Relaxed structures: BiInS3

In BiInS3, a fraction x of the Bi atoms was replaced by Sb. Every composition used one cell of 10 atoms with 2 of these sites, and the atoms and the lattice relaxed.

BiInS3 (P21/m), relaxed in PBEsol:
{"group": "P2_1/m", "cell": {"a": 6.553, "b": 3.873, "c": 9.856, "beta": 90.41}, "sites": [["Bi", "2e", 0.0942, 0.75, 0.3453], ["In", "2e", 0.2542, 0.25, 0.0049], ["S", "2e", 0.0808, 0.75, 0.8522], ["S", "2e", 0.2529, 0.25, 0.5014], ["S", "2e", 0.4165, 0.75, 0.1451]]}

BiSbIn2S6 (Pm), relaxed in r2SCAN:
{"group": "Pm", "cell": {"a": 6.626, "b": 3.87, "c": 9.93, "beta": 91.29}, "sites": [["Bi", "1b", 0.9095, 0.5, 0.3395], ["In", "1a", 0.7478, 0, 0.9983], ["In", "1b", 0.2523, 0.5, 0.994], ["S", "1a", 0.0871, 0, 0.1478], ["S", "1a", 0.409, 0, 0.8564], ["S", "1a", 0.7583, 0, 0.4958], ["S", "1b", 0.2454, 0.5, 0.5191], ["S", "1b", 0.5927, 0.5, 0.1435], ["S", "1b", 0.9132, 0.5, 0.8521], ["Sb", "1a", 0.0846, 0, 0.6536]]}
